Crystal record: Cu2GaAsSe4 (I-42m)

The starting structure is a calculated one from the Alexandria database (agm004872633).

How was it computed?
We optimised the atoms and lattice with plane-wave r2SCAN in our DFT code, keeping the symmetry. We then ran the hybrid HSE06 (VASP) on the result. For comparison we relaxed it with PBEsol (our DFT code) and the machine-learned potential PET-OMat-S.

Computing times, on virtual CPUs of a shared AMD EPYC server
Method | k-points | One run
r2SCAN (our DFT code) | 9×9×9 | 3.4 min on 1 CPU
PBEsol (our DFT code) | 9×9×9 | 3.4 min on 1 CPU
r2SCAN+rVV10 (our DFT code) | 9×9×9 | 1.7 min on 1 CPU
mBEEF (VASP) | 9×9×9 | not given
CAM-B3LYP (VASP) | 3×3×3 | not given
HSE06 (VASP) | 5×5×5 | not given
PET-OMat-S | n/a | under 1 s on 1 CPU
One run is the wall time to compute the 8-atom cell from scratch, at fixed geometry with those k-points, plus any analysis of its bands, orbitals and charges, which differs between methods. Semilocal runs correct the energies, forces and stresses of CAM-B3LYP (VASP) for a coarse k-mesh, and a single run's time leaves them out.

Where are the atoms?
data_Cu2GaAsSe4
_symmetry_space_group_name_H-M 'I-42m'
_symmetry_Int_Tables_number 121
_cell_length_a 5.711
_cell_length_b 5.711
_cell_length_c 11.32
_cell_angle_alpha 90
_cell_angle_beta 90
_cell_angle_gamma 90
loop_
_atom_site_label
_atom_site_fract_x
_atom_site_fract_y
_atom_site_fract_z
Cu1 0 0.5 0.25
Ga1 0 0 0
As1 0 0 0.5
Se1 0.2653 0.2653 0.3649

Ga has 4 Se at 2.44 Å; Cu has 4 Se at 2.41 Å; As has 4 Se at 2.63 Å.

What does the calculation predict?
Property | Method and value
Band gap (eV) | r2SCAN gives 0.12, HSE06 gives 0.50, PBEsol gives 0.00
Formation energy (eV/atom) | r2SCAN gives −0.266, PBEsol gives −0.193, PET-OMat-S gives −0.234
Volume per atom (Å³) | r2SCAN gives 23.08, PBEsol gives 22.61, PET-OMat-S gives 23.79
Highest TO phonon at Γ (cm⁻¹) | r2SCAN gives 229, PBEsol gives 230, PET-OMat-S gives 215

CAM-B3LYP typically makes a semiconductor's gap 2.5 eV too wide. The hybrid CAM-B3LYP in the program VASP disagrees on the band gap, giving 2.83 eV.

What is known of its stability?
At 0 K, r2SCAN finds no imaginary vibration at the zone centre, though PBEsol finds it unstable against strain.